Ge2SbInS5 (P3m1)

This crystal was built from Ge2SbGaTe5 (P3m1; itself made from Ge2Sb2Te5 by substitution) by replacing Te by S, then replacing Ga by In.

rev-vdW-DF2: plane-wave DFT (Quantum ESPRESSO), gave the structure
HSE06: hybrid DFT (VASP), at the rev-vdW-DF2 geometry
LDA: plane-wave DFT (VASP), at the rev-vdW-DF2 geometry

Computing times, on virtual CPUs of a shared server
Method | k-points | One run
rev-vdW-DF2 (Quantum ESPRESSO) | 8×8×2 | 4.1 min on 8 CPUs
LDA (VASP) | 8×8×2 | not given
HSE06 (VASP) | 4×4×1 | not given
One run is the wall time to compute the 9-atom cell from scratch, at fixed geometry with those k-points, plus any analysis of its bands, orbitals and charges, which differs between methods.

The HSE06 k-mesh misses a band edge, which was reached by a step of 0.39 eV along the rev-vdW-DF2 bands. The formation energy's elemental references include the S8 molecule.

The crystal is trigonal (P3m1). Its primitive cell in POSCAR format:
Ge2SbInS5
1.0
3.8522 0 0
-1.9261 3.3361 0
0 0 15.2793
In Ge Sb S
1 2 1 5
Direct
0 0 0.3204
0.3333 0.6667 0.9
0.6667 0.3333 0.1038
0 0 0.6782
0 0 0.0046
0.6667 0.3333 0.8021
0.3333 0.6667 0.2059
0.3333 0.6667 0.5832
0.6667 0.3333 0.4019

In has 6 S at 2.55 to 2.83 Å; Ge has 6 S at 2.68 to 2.74 Å; Sb has 6 S at 2.66 to 2.92 Å.

Property | Method and value
Band gap (eV) | rev-vdW-DF2 gives 0.71, HSE06 gives 1.00, LDA gives 0.66
Formation energy (eV/atom) | rev-vdW-DF2 gives −0.439
Volume per atom (Å³) | rev-vdW-DF2 gives 21.82
Harmonic-mean electron mass (m_e) | LDA gives 0.435

In rev-vdW-DF2 the gap is direct.